Relaxed structures: La2Pt4Al3Si

In La2Pt4Al3Si, one Pt atom in 16 (site 1 of 3) was replaced by Ni, Pd or Au. All runs used one cell of 40 atoms, in which the atoms and the lattice relaxed.

La2Pt4Al3Si (P-4m2), relaxed in r2SCAN+rVV10:
{"group": "P-4m2", "cell": {"a": 4.318, "c": 10.178}, "sites": [["Al", "1c", 0.5, 0.5, 0.5], ["Al", "2g", 0, 0.5, 0.1274], ["La", "2g", 0, 0.5, 0.7439], ["Pt", "1a", 0, 0, 0], ["Pt", "1b", 0.5, 0.5, 0], ["Pt", "2g", 0, 0.5, 0.3752], ["Si", "1d", 0, 0, 0.5]]}

La2Pt4Al3Si (P-4m2), relaxed in HSE06:
{"group": "P-4m2", "cell": {"a": 4.322, "c": 10.205}, "sites": [["Al", "1c", 0.5, 0.5, 0.5], ["Al", "2g", 0, 0.5, 0.1274], ["La", "2g", 0, 0.5, 0.7416], ["Pt", "1a", 0, 0, 0], ["Pt", "1b", 0.5, 0.5, 0], ["Pt", "2g", 0, 0.5, 0.3757], ["Si", "1d", 0, 0, 0.5]]}

La2Pt4Al3Si (P-4m2), relaxed in HSEsol:
{"group": "P-4m2", "cell": {"a": 4.286, "c": 10.158}, "sites": [["Al", "1c", 0.5, 0.5, 0.5], ["Al", "2g", 0, 0.5, 0.1279], ["La", "2g", 0, 0.5, 0.742], ["Pt", "1a", 0, 0, 0], ["Pt", "1b", 0.5, 0.5, 0], ["Pt", "2g", 0, 0.5, 0.3755], ["Si", "1d", 0, 0, 0.5]]}

Ni substituting for Pt (site 1 of 3) in La2Pt4Al3Si (P-4m2), 1 in 16, relaxed in r2SCAN:
{"group": "I-4m2", "cell": {"a": 8.668, "c": 20.313}, "sites": [["Al", "8h", 0.2499, 0.2501, 0.25], ["Al", "8i", 0, 0.2435, 0.0617], ["Al", "8i", 0, 0.2495, 0.5635], ["La", "8i", 0, 0.2487, 0.8726], ["La", "8i", 0, 0.2519, 0.3725], ["Ni", "2a", 0, 0, 0], ["Pt", "2b", 0, 0, 0.5], ["Pt", "4f", 0, 0.5, 0.0003], ["Pt", "8g", 0.2493, 0.2493, 0], ["Pt", "8i", 0, 0.2501, 0.6878], ["Pt", "8i", 0, 0.2503, 0.1873], ["Si", "2c", 0, 0.5, 0.25], ["Si", "2d", 0, 0.5, 0.75], ["Si", "4e", 0, 0, 0.2501]]}

Ni substituting for Pt (site 1 of 3) in La2Pt4Al3Si (P-4m2), 1 in 16, relaxed in PBEsol:
{"group": "I-4m2", "cell": {"a": 8.61, "c": 20.168}, "sites": [["Al", "8h", 0.2495, 0.2505, 0.25], ["Al", "8i", 0, 0.2427, 0.0622], ["Al", "8i", 0, 0.2496, 0.5644], ["La", "8i", 0, 0.2489, 0.8728], ["La", "8i", 0, 0.2521, 0.3729], ["Ni", "2a", 0, 0, 0], ["Pt", "2b", 0, 0, 0.5], ["Pt", "4f", 0, 0.5, 0.0004], ["Pt", "8g", 0.2499, 0.2499, 0], ["Pt", "8i", 0, 0.2499, 0.688], ["Pt", "8i", 0, 0.2504, 0.1871], ["Si", "2c", 0, 0.5, 0.25], ["Si", "2d", 0, 0.5, 0.75], ["Si", "4e", 0, 0, 0.25]]}

Ni substituting for Pt (site 1 of 3) in La2Pt4Al3Si (P-4m2), 1 in 16, relaxed in r2SCAN+rVV10:
{"group": "I-4m2", "cell": {"a": 8.637, "c": 20.256}, "sites": [["Al", "8h", 0.2498, 0.2502, 0.25], ["Al", "8i", 0, 0.2432, 0.0618], ["Al", "8i", 0, 0.2496, 0.5637], ["La", "8i", 0, 0.2487, 0.8727], ["La", "8i", 0, 0.2519, 0.3727], ["Ni", "2a", 0, 0, 0], ["Pt", "2b", 0, 0, 0.5], ["Pt", "4f", 0, 0.5, 0.0003], ["Pt", "8g", 0.2495, 0.2495, 0], ["Pt", "8i", 0, 0.25, 0.6877], ["Pt", "8i", 0, 0.2504, 0.1871], ["Si", "2c", 0, 0.5, 0.25], ["Si", "2d", 0, 0.5, 0.75], ["Si", "4e", 0, 0, 0.2501]]}

Ni substituting for Pt (site 1 of 3) in La2Pt4Al3Si (P-4m2), 1 in 16, relaxed in HSE06:
{"group": "I-4m2", "cell": {"a": 8.664, "c": 20.229}, "sites": [["Al", "8h", 0.2492, 0.2508, 0.25], ["Al", "8i", 0, 0.2433, 0.0611], ["Al", "8i", 0, 0.2491, 0.564], ["La", "8i", 0, 0.2494, 0.8717], ["La", "8i", 0, 0.2517, 0.3719], ["Ni", "2a", 0, 0, 0], ["Pt", "2b", 0, 0, 0.5], ["Pt", "4f", 0, 0.5, 0.5001], ["Pt", "8g", 0.2496, 0.2496, 0.5], ["Pt", "8i", 0, 0.2498, 0.6884], ["Pt", "8i", 0, 0.2503, 0.1871], ["Si", "2c", 0, 0.5, 0.25], ["Si", "2d", 0, 0.5, 0.75], ["Si", "4e", 0, 0, 0.2499]]}

Ni substituting for Pt (site 1 of 3) in La2Pt4Al3Si (P-4m2), 1 in 16, relaxed in HSEsol:
{"group": "I-4m2", "cell": {"a": 8.594, "c": 20.124}, "sites": [["Al", "8h", 0.2491, 0.2509, 0.25], ["Al", "8i", 0, 0.2428, 0.0612], ["Al", "8i", 0, 0.2492, 0.5643], ["La", "8i", 0, 0.2494, 0.8719], ["La", "8i", 0, 0.2519, 0.3722], ["Ni", "2a", 0, 0, 0], ["Pt", "2b", 0, 0, 0.5], ["Pt", "4f", 0, 0.5, 0.5001], ["Pt", "8g", 0.2493, 0.2493, 0.5], ["Pt", "8i", 0, 0.2498, 0.6884], ["Pt", "8i", 0, 0.2503, 0.1868], ["Si", "2c", 0, 0.5, 0.25], ["Si", "2d", 0, 0.5, 0.75], ["Si", "4e", 0, 0, 0.2498]]}

Pd substituting for Pt (site 1 of 3) in La2Pt4Al3Si (P-4m2), 1 in 16, relaxed in r2SCAN:
{"group": "I-4m2", "cell": {"a": 8.678, "c": 20.376}, "sites": [["Al", "8h", 0.2494, 0.2506, 0.25], ["Al", "8i", 0, 0.2494, 0.5634], ["Al", "8i", 0, 0.2519, 0.0633], ["La", "8i", 0, 0.2491, 0.3718], ["La", "8i", 0, 0.2514, 0.8717], ["Pd", "2a", 0, 0, 0], ["Pt", "2b", 0, 0, 0.5], ["Pt", "4f", 0, 0.5, 0.5006], ["Pt", "8g", 0.2495, 0.2495, 0], ["Pt", "8i", 0, 0.2499, 0.1874], ["Pt", "8i", 0, 0.2499, 0.688], ["Si", "2c", 0, 0.5, 0.25], ["Si", "2d", 0, 0.5, 0.75], ["Si", "4e", 0, 0, 0.2497]]}

Pd substituting for Pt (site 1 of 3) in La2Pt4Al3Si (P-4m2), 1 in 16, relaxed in PBEsol:
{"group": "I-4m2", "cell": {"a": 8.613, "c": 20.258}, "sites": [["Al", "8h", 0.2494, 0.2506, 0.25], ["Al", "8i", 0, 0.2495, 0.5643], ["Al", "8i", 0, 0.2513, 0.064], ["La", "8i", 0, 0.2493, 0.3721], ["La", "8i", 0, 0.2513, 0.8719], ["Pd", "2a", 0, 0, 0], ["Pt", "2b", 0, 0, 0.5], ["Pt", "4f", 0, 0.5, 0.5006], ["Pt", "8g", 0.2497, 0.2497, 0], ["Pt", "8i", 0, 0.2499, 0.1874], ["Pt", "8i", 0, 0.2499, 0.6881], ["Si", "2c", 0, 0.5, 0.25], ["Si", "2d", 0, 0.5, 0.75], ["Si", "4e", 0, 0, 0.2497]]}

Pd substituting for Pt (site 1 of 3) in La2Pt4Al3Si (P-4m2), 1 in 16, relaxed in r2SCAN+rVV10:
{"group": "I-4m2", "cell": {"a": 8.647, "c": 20.317}, "sites": [["Al", "8h", 0.2494, 0.2506, 0.25], ["Al", "8i", 0, 0.2494, 0.5637], ["Al", "8i", 0, 0.2518, 0.0634], ["La", "8i", 0, 0.2491, 0.372], ["La", "8i", 0, 0.2513, 0.8719], ["Pd", "2a", 0, 0, 0], ["Pt", "2b", 0, 0, 0.5], ["Pt", "4f", 0, 0.5, 0.5006], ["Pt", "8g", 0.2496, 0.2496, 0], ["Pt", "8i", 0, 0.2498, 0.1873], ["Pt", "8i", 0, 0.2499, 0.688], ["Si", "2c", 0, 0.5, 0.25], ["Si", "2d", 0, 0.5, 0.75], ["Si", "4e", 0, 0, 0.2497]]}

Pd substituting for Pt (site 1 of 3) in La2Pt4Al3Si (P-4m2), 1 in 16, relaxed in HSE06:
{"group": "I-4m2", "cell": {"a": 8.65, "c": 20.394}, "sites": [["Al", "8h", 0.249, 0.251, 0.25], ["Al", "8i", 0, 0.2496, 0.564], ["Al", "8i", 0, 0.2522, 0.0634], ["La", "8i", 0, 0.2488, 0.3709], ["La", "8i", 0, 0.2516, 0.8706], ["Pd", "2a", 0, 0, 0], ["Pt", "2b", 0, 0, 0.5], ["Pt", "4f", 0, 0.5, 0.5009], ["Pt", "8g", 0.2498, 0.2498, 0.5], ["Pt", "8i", 0, 0.2498, 0.6884], ["Pt", "8i", 0, 0.2499, 0.1874], ["Si", "2c", 0, 0.5, 0.25], ["Si", "2d", 0, 0.5, 0.75], ["Si", "4e", 0, 0, 0.2496]]}

Pd substituting for Pt (site 1 of 3) in La2Pt4Al3Si (P-4m2), 1 in 16, relaxed in HSEsol:
{"group": "I-4m2", "cell": {"a": 8.574, "c": 20.316}, "sites": [["Al", "8h", 0.249, 0.251, 0.25], ["Al", "8i", 0, 0.2495, 0.5643], ["Al", "8i", 0, 0.2519, 0.0636], ["La", "8i", 0, 0.2489, 0.371], ["La", "8i", 0, 0.2516, 0.8707], ["Pd", "2a", 0, 0, 0], ["Pt", "2b", 0, 0, 0.5], ["Pt", "4f", 0, 0.5, 0.5009], ["Pt", "8g", 0.2497, 0.2497, 0.5], ["Pt", "8i", 0, 0.2498, 0.6883], ["Pt", "8i", 0, 0.2499, 0.1872], ["Si", "2c", 0, 0.5, 0.25], ["Si", "2d", 0, 0.5, 0.75], ["Si", "4e", 0, 0, 0.2495]]}

Au substituting for Pt (site 1 of 3) in La2Pt4Al3Si (P-4m2), 1 in 16, relaxed in r2SCAN:
{"group": "I-4m2", "cell": {"a": 8.7, "c": 20.36}, "sites": [["Al", "8h", 0.2496, 0.2504, 0.25], ["Al", "8i", 0, 0.2497, 0.5634], ["Al", "8i", 0, 0.2547, 0.0643], ["Au", "2a", 0, 0, 0], ["La", "8i", 0, 0.2481, 0.3718], ["La", "8i", 0, 0.2514, 0.8714], ["Pt", "2b", 0, 0, 0.5], ["Pt", "4f", 0, 0.5, 0.5006], ["Pt", "8g", 0.2489, 0.2489, 0.5], ["Pt", "8i", 0, 0.2501, 0.6882], ["Pt", "8i", 0, 0.2502, 0.1881], ["Si", "2c", 0, 0.5, 0.25], ["Si", "2d", 0, 0.5, 0.75], ["Si", "4e", 0, 0, 0.2497]]}

Au substituting for Pt (site 1 of 3) in La2Pt4Al3Si (P-4m2), 1 in 16, relaxed in PBEsol:
{"group": "I-4m2", "cell": {"a": 8.63, "c": 20.265}, "sites": [["Al", "8h", 0.2496, 0.2504, 0.25], ["Al", "8i", 0, 0.2498, 0.5644], ["Al", "8i", 0, 0.2545, 0.0651], ["Au", "2a", 0, 0, 0], ["La", "8i", 0, 0.2482, 0.3719], ["La", "8i", 0, 0.2514, 0.8715], ["Pt", "2b", 0, 0, 0.5], ["Pt", "4f", 0, 0.5, 0.5007], ["Pt", "8g", 0.2489, 0.2489, 0.5], ["Pt", "8i", 0, 0.2501, 0.6882], ["Pt", "8i", 0, 0.2502, 0.1881], ["Si", "2c", 0, 0.5, 0.25], ["Si", "2d", 0, 0.5, 0.75], ["Si", "4e", 0, 0, 0.2497]]}

Au substituting for Pt (site 1 of 3) in La2Pt4Al3Si (P-4m2), 1 in 16, relaxed in r2SCAN+rVV10:
{"group": "I-4m2", "cell": {"a": 8.666, "c": 20.314}, "sites": [["Al", "8h", 0.2496, 0.2504, 0.25], ["Al", "8i", 0, 0.2498, 0.5637], ["Al", "8i", 0, 0.2545, 0.0645], ["Au", "2a", 0, 0, 0], ["La", "8i", 0, 0.2482, 0.3719], ["La", "8i", 0, 0.2513, 0.8716], ["Pt", "2b", 0, 0, 0.5], ["Pt", "4f", 0, 0.5, 0.5006], ["Pt", "8g", 0.2489, 0.2489, 0.5], ["Pt", "8i", 0, 0.2501, 0.688], ["Pt", "8i", 0, 0.2502, 0.188], ["Si", "2c", 0, 0.5, 0.25], ["Si", "2d", 0, 0.5, 0.75], ["Si", "4e", 0, 0, 0.2497]]}

Au substituting for Pt (site 1 of 3) in La2Pt4Al3Si (P-4m2), 1 in 16, relaxed in HSE06:
{"group": "I-4m2", "cell": {"a": 8.668, "c": 20.398}, "sites": [["Al", "8h", 0.2494, 0.2506, 0.25], ["Al", "8i", 0, 0.2498, 0.5638], ["Al", "8i", 0, 0.2554, 0.0648], ["Au", "2a", 0, 0, 0], ["La", "8i", 0, 0.2476, 0.3707], ["La", "8i", 0, 0.2516, 0.8703], ["Pt", "2b", 0, 0, 0.5], ["Pt", "4f", 0, 0.5, 0.5007], ["Pt", "8g", 0.249, 0.249, 0.5], ["Pt", "8i", 0, 0.2501, 0.6884], ["Pt", "8i", 0, 0.2504, 0.1882], ["Si", "2c", 0, 0.5, 0.25], ["Si", "2d", 0, 0.5, 0.75], ["Si", "4e", 0, 0, 0.2496]]}

Au substituting for Pt (site 1 of 3) in La2Pt4Al3Si (P-4m2), 1 in 16, relaxed in HSEsol:
{"group": "I-4m2", "cell": {"a": 8.594, "c": 20.314}, "sites": [["Al", "8h", 0.2494, 0.2506, 0.25], ["Al", "8i", 0, 0.2501, 0.5641], ["Al", "8i", 0, 0.2552, 0.0651], ["Au", "2a", 0, 0, 0], ["La", "8i", 0, 0.2478, 0.3709], ["La", "8i", 0, 0.2515, 0.8704], ["Pt", "2b", 0, 0, 0.5], ["Pt", "4f", 0, 0.5, 0.5007], ["Pt", "8g", 0.2489, 0.2489, 0.5], ["Pt", "8i", 0, 0.2501, 0.6883], ["Pt", "8i", 0, 0.2503, 0.1881], ["Si", "2c", 0, 0.5, 0.25], ["Si", "2d", 0, 0.5, 0.75], ["Si", "4e", 0, 0, 0.2497]]}
